Orthorhombic Sc4AlN5 from first principles

The starting structure is that of ScN (Fm-3m), with 1/5 of the Sc replaced by Al in one ordered arrangement.

Method
Structure relaxed by r2SCAN in the program VASP. Also run on that structure: the hybrid HSE03 (VASP). Relaxed separately: PBEsol (VASP) and the machine-learned potential PET-OMAD-S.

Computing times, on virtual CPUs of a shared server
Method | k-points | One run
r2SCAN (VASP) | 8×8×8 | 2.8 min on 4 CPUs
PBEsol (VASP) | 8×8×8 | 2.3 min on 2 CPUs
LAK (VASP) | 8×8×8 | 5.4 min on 2 CPUs
HSE03 (VASP) | 4×4×4 | 11 min on 16 CPUs
PET-OMAD-S | n/a | under 1 s on 1 CPU
One run is the wall time to compute the 10-atom cell from scratch, at fixed geometry with those k-points, plus any analysis of its bands, orbitals and charges, which differs between methods.

Structure
The crystal is orthorhombic (Immm). Its primitive cell in POSCAR format:
Sc4AlN5
1.0
-3.12 0 0
0 4.4697 0
1.56 -2.2349 -7.8021
N Al Sc
5 1 4
Direct
0.7994 0.2994 0.5988
0.2006 0.7006 0.4012
0.5918 0.0918 0.1836
0 0.5 0
0.4082 0.9082 0.8164
0 0 0
0.8024 0.8024 0.6048
0.1976 0.1976 0.3952
0.5973 0.5973 0.1945
0.4027 0.4027 0.8055

Sc has 6 N at 2.18 to 2.27 Å; Al has 6 N at 2.12 to 2.23 Å.

Stability
At 0 K, PBEsol finds no imaginary vibration at the zone centre.

Properties
Band gap (eV): r2SCAN gives 0.62, HSE03 gives 1.05, PBEsol gives 0.11
Formation energy (eV/atom): r2SCAN gives −1.993, PBEsol gives −1.884, PET-OMAD-S gives −1.892
Volume per atom (Å³): r2SCAN gives 10.88, PBEsol gives 10.67, PET-OMAD-S gives 10.62
Bulk modulus (GPa): PBEsol gives 218, PET-OMAD-S gives 210
Harmonic-mean hole mass (m_e): r2SCAN gives 0.38
Shear modulus (GPa): PBEsol gives 162, PET-OMAD-S gives 159

In r2SCAN the gap is indirect; the valence edge is mainly N p; the conduction edge is mainly Sc d.

Experiment
A sample of this composition has been made, with a cell that fits Fm-3m (Deng et al., 2015).